Relaxed structures: NaNO3

In NaNO3, one N atom in 6 was replaced by Si, P or Ge. All runs used one cell of 30 atoms, in which the atoms and the lattice relaxed.

NaNO3 (C2/c), relaxed in PBEsol (VASP):
{"group": "C2/c", "cell": {"a": 8.855, "b": 5.114, "c": 6.224, "beta": 118.32}, "sites": [["N", "4e", 0, 0.25, 0.75], ["Na", "4d", 0.25, 0.25, 0.5], ["O", "4e", 0, 0.4966, 0.75], ["O", "8f", 0.1233, 0.1267, 0.7499]]}

Si substituting for N in NaNO3 (C2/c), 1 in 6, spin-polarized, relaxed in PBEsol (VASP):
30
Lattice="0 2.9826 -5.5071 0 -5.9948 -5.5231 -7.7608 4.4887 0.008" pbc="T T T"
O -1.948 -0.422 -9.675
O -1.948 -2.605 -9.624
O -3.839 -1.514 -9.649
N -2.578 -1.514 -9.649
Na -5.153 0.03 -8.265
Na -7.732 4.434 -8.259
O -3.173 0.394 -6.96
O -0.641 -4.096 -6.882
N -0.006 -3.005 -6.896
O -0.641 -1.914 -6.91
O -6.509 1.484 -6.888
N -2.543 1.484 -6.888
O -1.28 1.484 -6.888
O -3.173 2.573 -6.816
O -5.833 4.88 -6.833
Na -7.732 -1.466 -5.517
Na -2.635 -1.499 -5.55
Na -5.153 2.937 -5.511
O -4.546 -1.097 -4.152
O -6.432 -0.007 -4.134
N -5.175 -0.007 -4.134
O -1.588 -0.007 -4.134
Si -0.012 -0.007 -4.134
O -4.546 1.082 -4.116
O -6.989 3.117 -4.148
O -6.989 5.846 -4.105
Na -2.635 1.484 -2.719
N -5.206 2.99 -1.373
O -3.943 2.99 -1.373
O -5.833 4.082 -1.42

P substituting for N in NaNO3 (C2/c), 1 in 6, relaxed in PBEsol (VASP):
30
Lattice="0 2.9774 -5.4584 0 -5.9784 -5.4712 -7.7491 4.4779 0.0064" pbc="T T T"
O -3.838 -1.506 -9.562
N -2.576 -1.506 -9.562
O -1.945 -0.414 -9.583
O -1.945 -2.599 -9.541
Na -5.119 0.032 -8.188
Na -7.735 4.402 -8.2
O -0.645 -4.087 -6.853
O -3.151 0.392 -6.864
N -0.011 -2.995 -6.833
O -0.645 -1.903 -6.812
O -6.501 1.483 -6.826
N -2.522 1.483 -6.826
O -1.257 1.483 -6.826
O -3.151 2.574 -6.788
O -5.846 4.868 -6.772
Na -2.646 -1.519 -5.477
Na -7.735 -1.437 -5.453
Na -5.119 2.933 -5.464
O -4.539 -1.098 -4.108
O -6.429 -0.006 -4.097
N -5.169 -0.006 -4.097
O -1.491 -0.006 -4.097
P -0.002 -0.006 -4.097
O -4.539 1.086 -4.086
O -7.008 3.182 -4.107
O -7.008 5.762 -4.075
Na -2.646 1.507 -2.717
N -5.218 2.983 -1.361
O -3.956 2.983 -1.361
O -5.846 4.076 -1.409

Ge substituting for N in NaNO3 (C2/c), 1 in 6, spin-polarized, relaxed in PBEsol (VASP):
30
Lattice="0 2.9947 -5.5226 0 -6.0266 -5.5429 -7.7917 4.5106 0.0101" pbc="T T T"
O -3.848 -1.525 -9.68
N -2.587 -1.525 -9.68
O -1.956 -0.434 -9.711
O -1.956 -2.616 -9.649
Na -5.149 0.029 -8.274
Na -7.773 4.432 -8.264
O -3.169 0.399 -6.993
O -0.639 -4.114 -6.911
N -0.003 -3.023 -6.918
O -0.639 -1.932 -6.926
O -6.538 1.488 -6.908
N -2.539 1.488 -6.908
O -1.276 1.488 -6.908
O -3.169 2.577 -6.824
O -5.867 4.906 -6.839
Na -7.773 -1.456 -5.553
Na -2.66 -1.526 -5.585
Na -5.149 2.947 -5.542
O -4.572 -1.098 -4.171
O -6.96 3.029 -4.16
O -6.457 -0.009 -4.147
N -5.2 -0.009 -4.147
O -1.709 -0.009 -4.147
Ge -0.011 -0.009 -4.147
O -4.572 1.079 -4.123
O -6.96 5.974 -4.113
Na -2.66 1.508 -2.709
N -5.242 3.004 -1.376
O -3.978 3.004 -1.376
O -5.867 4.096 -1.435
